Relaxed structures: TiCoNi6

In TiCoNi6, one Ni atom in 24 (site 2 of 2) was replaced by Mn or Cu. All runs used one cell of 32 atoms, in which the atoms and the lattice relaxed.

Mn substituting for Ni (site 2 of 2) in TiCoNi6 (P4/mmm), 1 in 24, spin-polarized, relaxed in r2SCAN:
{"group": "Imm2", "cell": {"a": 7.089, "b": 14.163, "c": 7.113}, "sites": [["Co", "4d", 0, 0.1245, 0.4994], ["Co", "4d", 0, 0.3747, 0.4963], ["Mn", "2b", 0, 0.5, 0.7381], ["Ni", "2a", 0, 0, 0.2543], ["Ni", "2a", 0, 0, 0.746], ["Ni", "2b", 0, 0.5, 0.2515], ["Ni", "4c", 0.2486, 0.5, 0.4932], ["Ni", "4c", 0.2488, 0, 0.5], ["Ni", "4d", 0, 0.2498, 0.2533], ["Ni", "4d", 0, 0.2507, 0.7474], ["Ni", "8e", 0.2451, 0.2505, 0.5019], ["Ni", "8e", 0.2476, 0.1249, 0.7495], ["Ni", "8e", 0.2498, 0.3738, 0.752], ["Ti", "4d", 0, 0.1251, 0.0014], ["Ti", "4d", 0, 0.3709, 0.0072]]}

Mn substituting for Ni (site 2 of 2) in TiCoNi6 (P4/mmm), 1 in 24, spin-polarized, relaxed in PBEsol:
{"group": "Imm2", "cell": {"a": 7.057, "b": 14.059, "c": 7.042}, "sites": [["Co", "4d", 0, 0.1239, 0.4981], ["Co", "4d", 0, 0.3753, 0.5006], ["Mn", "2a", 0, 0, 0.2644], ["Ni", "2a", 0, 0, 0.7436], ["Ni", "2b", 0, 0.5, 0.2563], ["Ni", "2b", 0, 0.5, 0.7443], ["Ni", "4c", 0.2466, 0.5, 0.4998], ["Ni", "4c", 0.2483, 0, 0.5044], ["Ni", "4d", 0, 0.2496, 0.2558], ["Ni", "4d", 0, 0.2499, 0.7459], ["Ni", "8e", 0.2436, 0.2496, 0.4996], ["Ni", "8e", 0.2488, 0.3749, 0.25], ["Ni", "8e", 0.2499, 0.3745, 0.7485], ["Ti", "4d", 0, 0.1272, 0.996], ["Ti", "4d", 0, 0.3743, 0.9989]]}

Cu substituting for Ni (site 2 of 2) in TiCoNi6 (P4/mmm), 1 in 24, spin-polarized, relaxed in r2SCAN:
{"group": "Imm2", "cell": {"a": 7.072, "b": 14.141, "c": 7.099}, "sites": [["Co", "4d", 0, 0.1248, 0.4998], ["Co", "4d", 0, 0.3745, 0.4979], ["Cu", "2b", 0, 0.5, 0.7438], ["Ni", "2a", 0, 0, 0.2538], ["Ni", "2a", 0, 0, 0.7462], ["Ni", "2b", 0, 0.5, 0.2526], ["Ni", "4c", 0.2475, 0, 0.5005], ["Ni", "4c", 0.2482, 0.5, 0.4973], ["Ni", "4d", 0, 0.25, 0.2536], ["Ni", "4d", 0, 0.2502, 0.7466], ["Ni", "8e", 0.2461, 0.2501, 0.5004], ["Ni", "8e", 0.2493, 0.1251, 0.7499], ["Ni", "8e", 0.2499, 0.3746, 0.7507], ["Ti", "4d", 0, 0.1251, 0.0006], ["Ti", "4d", 0, 0.3732, 0.0035]]}

Cu substituting for Ni (site 2 of 2) in TiCoNi6 (P4/mmm), 1 in 24, spin-polarized, relaxed in PBEsol:
{"group": "Imm2", "cell": {"a": 7.018, "b": 14.099, "c": 7.049}, "sites": [["Co", "4d", 0, 0.1247, 0.5], ["Co", "4d", 0, 0.3741, 0.4973], ["Cu", "2b", 0, 0.5, 0.7434], ["Ni", "2a", 0, 0, 0.2553], ["Ni", "2a", 0, 0, 0.7444], ["Ni", "2b", 0, 0.5, 0.2549], ["Ni", "4c", 0.2458, 0.5, 0.4978], ["Ni", "4c", 0.246, 0, 0.5007], ["Ni", "4d", 0, 0.2497, 0.2553], ["Ni", "4d", 0, 0.2502, 0.7448], ["Ni", "8e", 0.2446, 0.2501, 0.5002], ["Ni", "8e", 0.2495, 0.1251, 0.7499], ["Ni", "8e", 0.2496, 0.3746, 0.7505], ["Ti", "4d", 0, 0.1248, 0.0004], ["Ti", "4d", 0, 0.3729, 0.0034]]}
